Relaxed structures: Sc3Ir2Ga3

In Sc3Ir2Ga3, one Sc atom in 9 was replaced by La, Lu or Hf. All runs used one cell of 24 atoms, in which the atoms and the lattice relaxed.

Sc3Ir2Ga3 (P31m), relaxed in r2SCAN:
{"group": "P31m", "cell": {"a": 7.009, "c": 3.353}, "sites": [["Ga", "3c", 0, 0.7644, 0.4999], ["Ir", "2b", "1/3", "2/3", 0.5002], ["Sc", "3c", 0, 0.4097, 0]]}

Sc3Ir2Ga3 (P31m), relaxed in PBEsol:
{"group": "P31m", "cell": {"a": 6.988, "c": 3.299}, "sites": [["Ga", "3c", 0, 0.7637, 0.4999], ["Ir", "2b", "1/3", "2/3", 0.5002], ["Sc", "3c", 0, 0.4082, 0]]}

Sc3Ir2Ga3 (P31m), relaxed in HSE06:
{"group": "P31m", "cell": {"a": 7.164, "c": 3.206}, "sites": [["Ga", "3c", 0, 0.765, 0.5002], ["Ir", "2b", "1/3", "2/3", 0.4997], ["Sc", "3c", 0, 0.4093, 0.0001]]}

La substituting for Sc in Sc3Ir2Ga3 (P31m), 1 in 9, relaxed in r2SCAN (doubtful: the result may have an error that comes from the set-up or the analysis):
24
Lattice="-3.3826 5.8993 3.6902 -3.3826 -5.8993 3.6902 6.7442 0 3.6699" pbc="T T T"
Ga -1.455 0 1.811
Ga 0.754 -1.395 2.307
Ga 0.754 1.395 2.307
Sc 2.917 0 3.797
Sc -1.421 -2.208 4.036
Sc -1.421 2.208 4.036
Ir 3.805 -2.165 5.413
Ir 3.805 2.165 5.413
Ir -3.752 -2.193 5.565
Ga 0.993 -1.375 5.593
Ga 0.993 1.375 5.593
Ir -3.752 2.193 5.565
Ir -0.056 -3.829 5.739
Ir -0.056 3.829 5.739
Ga -1.953 0 5.773
Sc 2.255 -3.587 7.077
Sc 2.255 3.587 7.077
Sc 3.005 0 7.185
Sc -1.61 -2.437 7.434
La -4.472 0 7.372
Sc -1.61 2.437 7.434
Ga 0.756 -1.296 8.438
Ga 0.756 1.296 8.438
Ga -1.752 0 8.987

La substituting for Sc in Sc3Ir2Ga3 (P31m), 1 in 9, relaxed in PBEsol (doubtful: it relaxed to a cell whose proportions differ from the given one's by over 8%):
24
Lattice="-3.4146 6.0846 3.4719 -3.4146 -6.0846 3.4719 6.8305 0 3.4735" pbc="T T T"
Ga -1.55 0 1.862
Ga 0.783 -1.487 2.063
Ga 0.783 1.487 2.063
Sc -1.406 -2.557 3.527
Sc -1.406 2.557 3.527
Sc 2.839 0 3.6
Ir -3.484 -2.086 5.059
Ga -1.594 0 5.099
Ir -3.484 2.086 5.059
Ir 3.496 -2.079 5.164
Ga 0.846 -1.525 5.245
Ga 0.846 1.525 5.245
Ir 3.496 2.079 5.164
Ir -0.042 -4.036 5.428
Ir -0.042 4.036 5.428
Sc 2.855 0 6.824
Sc 2.165 -3.769 6.89
La -4.204 0 6.937
Sc 2.165 3.769 6.89
Sc -1.532 -2.425 6.959
Sc -1.532 2.425 6.959
Ga 0.796 -1.497 8.295
Ga 0.796 1.497 8.295
Ga -1.574 0 8.635

La substituting for Sc in Sc3Ir2Ga3 (P31m), 1 in 9, relaxed in HSE06 (doubtful: the result may have an error that comes from the set-up or the analysis):
24
Lattice="-3.4101 5.9025 3.6857 -3.4101 -5.9025 3.6857 6.7769 0 3.6452" pbc="T T T"
Ga -1.479 0 1.809
Ga 0.764 -1.396 2.317
Ga 0.764 1.396 2.317
Sc 2.948 0 3.77
Sc -1.453 -2.239 4.03
Sc -1.453 2.239 4.03
Ir 3.829 -2.167 5.37
Ir 3.829 2.167 5.37
Ir -3.794 -2.201 5.549
Ga 0.998 -1.372 5.538
Ga 0.998 1.372 5.538
Ir -3.794 2.201 5.549
Ir -0.056 -3.809 5.749
Ir -0.056 3.809 5.749
Ga -1.993 0 5.766
Sc 2.274 -3.585 7.043
Sc 2.274 3.585 7.043
Sc 3.013 0 7.153
Sc -1.659 -2.429 7.418
La -4.508 0 7.372
Sc -1.659 2.429 7.418
Ga 0.746 -1.3 8.424
Ga 0.746 1.3 8.424
Ga -1.82 0 8.962

Lu substituting for Sc in Sc3Ir2Ga3 (P31m), 1 in 9, relaxed in r2SCAN:
24
Lattice="-3.48 6.085 3.4087 -3.48 -6.085 3.4087 6.96 0 3.4089" pbc="T T T"
Ga 0.813 -1.453 1.812
Ga -1.629 0 1.757
Ga 0.813 1.453 1.812
Sc -1.42 -2.545 3.41
Sc -1.42 2.545 3.41
Sc 2.856 0 3.457
Ir -3.477 -2.048 5.042
Ir -3.477 2.048 5.042
Ir 3.498 -2.047 5.1
Ga 0.826 -1.467 5.137
Ga -1.63 0 5.056
Ga 0.826 1.467 5.137
Ir 3.498 2.047 5.1
Ir -0.018 -4.052 5.196
Ir -0.018 4.052 5.196
Sc 2.097 -3.644 6.806
Sc -1.473 -2.473 6.828
Lu -4.16 0 6.811
Sc 2.867 0 6.778
Sc -1.473 2.473 6.828
Sc 2.097 3.644 6.806
Ga 0.821 -1.458 8.392
Ga 0.821 1.458 8.392
Ga -1.637 0 8.524

Lu substituting for Sc in Sc3Ir2Ga3 (P31m), 1 in 9, relaxed in PBEsol:
24
Lattice="-3.4732 6.0667 3.35 -3.4732 -6.0667 3.35 6.9465 0 3.3503" pbc="T T T"
Ga -1.632 0 1.725
Ga 0.812 -1.448 1.783
Ga 0.812 1.448 1.783
Sc -1.413 -2.533 3.351
Sc 2.841 0 3.396
Sc -1.413 2.533 3.351
Ir -3.469 -2.04 4.954
Ir 3.49 -2.042 5.012
Ga 0.824 -1.462 5.047
Ga -1.627 0 4.964
Ga 0.824 1.462 5.047
Ir -3.469 2.04 4.954
Ir 3.49 2.042 5.012
Ir -0.014 -4.037 5.108
Ir -0.014 4.037 5.108
Sc 2.101 -3.643 6.691
Sc -1.465 -2.455 6.71
Lu -4.161 0 6.695
Sc 2.851 0 6.661
Sc -1.465 2.455 6.71
Sc 2.101 3.643 6.691
Ga 0.82 -1.454 8.247
Ga 0.82 1.454 8.247
Ga -1.639 0 8.384

Lu substituting for Sc in Sc3Ir2Ga3 (P31m), 1 in 9, relaxed in HSE06:
24
Lattice="-3.5171 6.1706 3.3345 -3.5171 -6.1706 3.3345 7.035 0 3.3353" pbc="T T T"
Ga -1.627 0 1.704
Ga 0.813 -1.477 1.815
Ga 0.813 1.477 1.815
Sc -1.444 -2.593 3.338
Sc -1.444 2.593 3.338
Sc 2.902 0 3.385
Ir -3.514 -2.074 4.931
Ga -1.63 0 4.932
Ir -3.514 2.074 4.931
Ir 3.536 -2.076 4.989
Ga 0.828 -1.485 5.029
Ga 0.828 1.485 5.029
Ir 3.536 2.076 4.989
Ir -0.02 -4.115 5.088
Ir -0.02 4.115 5.088
Sc 2.916 0 6.626
Sc 2.115 -3.68 6.656
Sc -1.492 -2.522 6.682
Lu -4.212 0 6.664
Sc -1.492 2.522 6.682
Sc 2.115 3.68 6.656
Ga 0.823 -1.479 8.165
Ga 0.823 1.479 8.165
Ga -1.633 0 8.361

Hf substituting for Sc in Sc3Ir2Ga3 (P31m), 1 in 9, relaxed in r2SCAN:
24
Lattice="-3.5338 6.0707 3.3205 -3.5338 -6.0707 3.3205 7.0673 0 3.3202" pbc="T T T"
Ga 0.831 -1.412 1.585
Ga -1.684 0 1.629
Ga 0.831 1.412 1.585
Sc -1.427 -2.455 3.308
Sc 2.879 0 3.318
Sc -1.427 2.455 3.308
Ir -0.002 -4.038 4.979
Ir -3.524 -2.021 4.975
Ir 3.524 -2.032 4.988
Ga 0.833 -1.412 4.989
Ga -1.651 0 4.98
Ga 0.833 1.412 4.989
Ir -3.524 2.021 4.975
Ir 3.524 2.032 4.988
Ir -0.002 4.038 4.979
Sc 2.061 -3.57 6.648
Sc -1.45 -2.481 6.646
Hf -4.133 0 6.64
Sc 2.899 0 6.642
Sc -1.45 2.481 6.646
Sc 2.061 3.57 6.648
Ga -1.66 0 8.334
Ga 0.825 -1.418 8.369
Ga 0.825 1.418 8.369

Hf substituting for Sc in Sc3Ir2Ga3 (P31m), 1 in 9, relaxed in PBEsol:
24
Lattice="-3.5182 6.0508 3.2773 -3.5182 -6.0508 3.2773 7.0362 0 3.2771" pbc="T T T"
Ga 0.83 -1.415 1.584
Ga -1.68 0 1.62
Ga 0.83 1.415 1.584
Sc -1.416 -2.446 3.267
Sc 2.855 0 3.28
Sc -1.416 2.446 3.267
Ir -0.002 -4.028 4.921
Ir -3.509 -2.014 4.906
Ir 3.512 -2.026 4.921
Ga 0.832 -1.418 4.92
Ga -1.649 0 4.905
Ga 0.832 1.418 4.92
Ir -3.509 2.014 4.906
Ir 3.512 2.026 4.921
Ir -0.002 4.028 4.921
Sc 2.064 -3.573 6.56
Sc -1.439 -2.461 6.559
Hf -4.136 0 6.553
Sc 2.872 0 6.552
Sc -1.439 2.461 6.559
Sc 2.064 3.573 6.56
Ga 0.825 -1.42 8.244
Ga -1.657 0 8.223
Ga 0.825 1.42 8.244

Hf substituting for Sc in Sc3Ir2Ga3 (P31m), 1 in 9, relaxed in HSE06:
24
Lattice="-3.5931 6.1659 3.222 -3.5931 -6.1659 3.222 7.1849 0 3.2205" pbc="T T T"
Ga 0.848 -1.437 1.536
Ga 0.848 1.437 1.536
Ga -1.712 0 1.583
Sc -1.459 -2.501 3.211
Sc 2.931 0 3.224
Sc -1.459 2.501 3.211
Ir -0.001 -4.1 4.835
Ir -3.585 -2.055 4.829
Ir 3.584 -2.066 4.835
Ga 0.847 -1.439 4.837
Ga -1.685 0 4.822
Ga 0.847 1.439 4.837
Ir -3.585 2.055 4.829
Ir 3.584 2.066 4.835
Ir -0.001 4.1 4.835
Sc 2.1 -3.631 6.45
Sc -1.474 -2.516 6.448
Hf -4.211 0 6.444
Sc 2.955 0 6.437
Sc -1.474 2.516 6.448
Sc 2.1 3.631 6.45
Ga 0.84 -1.441 8.123
Ga -1.692 0 8.09
Ga 0.84 1.441 8.123
